Crystal record: AgHg2GaSe4 (Ama2)

AgHg2GaSe4 was modelled from AgHg2InSe4 (I-42m) by rearranging the Ag and Hg atoms into a pattern of space group Ama2, then replacing In by Ga.

The geometry is from r2SCAN (VASP, 450 eV cutoff) under symmetry constraints. Values from PBEsol (VASP) and the machine-learned potential PET-OMat-S follow a separate relaxation.

Computing times, on virtual CPUs of a shared Intel Xeon server
Method | k-points | One run
r2SCAN (VASP) | 4×4×3 | not given
r2SCAN (GPAW) | 4×4×3 | 7.3 min on 8 CPUs
PBEsol (VASP) | 4×4×3 | not given
MS0 (VASP) | 4×4×3 | not given
B1WC (VASP) | 2×2×2 | not given
HSE06 (VASP) | 2×2×2 | not given
PET-OMat-S | n/a | under 1 s on 1 CPU
One run is the wall time to compute the 16-atom cell from scratch, at fixed geometry with those k-points, plus any analysis of its bands, orbitals and charges, which differs between methods.

Orthorhombic, Ama2 (No. 40), with a = 8.481 Å, b = 8.506 Å, c = 12.073 Å
Se 4b (1/4, 0.476, 0.1273), 4b (1/4, 0.016, 0.1349), 8c (0.019, 0.242, 0.3694)
Hg 4b (1/4, 0.232, 0.7504), 4a (0, 0, 0.9945)
Ga 4b (1/4, 0.257, 0.2499)
Ag 4a (0, 0, 0.5041)

Ga has 4 Se at 2.38 to 2.47 Å; Ag has 4 Se at 2.60 to 2.63 Å; Hg has 4 Se at 2.63 to 2.79 Å.

At 0 K, PET-OMat-S finds no imaginary vibration at the zone centre.

Formation energy (eV/atom): r2SCAN gives −0.379, PBEsol gives −0.296, PET-OMat-S gives −0.314
Volume per atom (Å³): r2SCAN gives 27.22, PBEsol gives 26.59, PET-OMat-S gives 28.23
Bulk modulus (GPa): PET-OMat-S gives 45

It has no band gap in r2SCAN.